Computed properties of TiTaNbAl9 (Fmm2)

The starting structure is that of TaAl3 (I4/mmm), with 1/3 of the Ta replaced by Nb and 1/3 of the Ta replaced by Ti in one ordered arrangement.

Structure relaxed by PBE in the program VASP. Relaxed separately: the machine-learned potential MACE-MPA-0.

Computing times, on virtual CPUs of a shared server
Method | k-points | One run
PBE (VASP) | 8×8×8 | 5.2 min on 2 CPUs
r2SCAN (VASP) | 8×8×8 | 2.4 min on 12 CPUs
MACE-MPA-0 | n/a | under 1 s on 1 CPU
One run is the wall time to compute the 12-atom cell from scratch, at fixed geometry with those k-points, plus any analysis of its bands, orbitals and charges, which differs between methods.

The density of states is a broadened average over interpolated bands, and can be 20% or more from the value at the Fermi level itself.

The crystal is orthorhombic (Fmm2). Its primitive cell in POSCAR format:
TiTaNbAl9
1.0
-2.7224 4.3084 0
2.7224 4.3084 0
-2.7224 0 -8.1634
Al Ti Nb Ta
9 1 1 1
Direct
0.5015 0.4985 0.9971
0.4167 0.0833 0.1666
0.9167 0.5833 0.1666
0.8315 0.1685 0.3369
0.7497 0.7503 0.5005
0.2497 0.2503 0.5005
0.167 0.833 0.666
0.0835 0.4165 0.8329
0.5835 0.9165 0.8329
0.6667 0.3333 0.6666
0.3339 0.6661 0.3323
0.9995 0.0005 0.001

Method | Formation energy (eV/atom) | Volume per atom (Å³) | Bulk modulus (GPa) | Density of states within 0.4 eV of E_F (states/eV per atom)
PBE | −0.388 | 15.96 | n/a | 0.28
MACE-MPA-0 | −0.395 | 15.41 | 150 | n/a

It has no band gap in PBE, and the states at the Fermi level are mainly Ti d, Nb d and Ta d.

At 0 K, MACE-MPA-0 finds no imaginary vibration in a supercell of 48 atoms.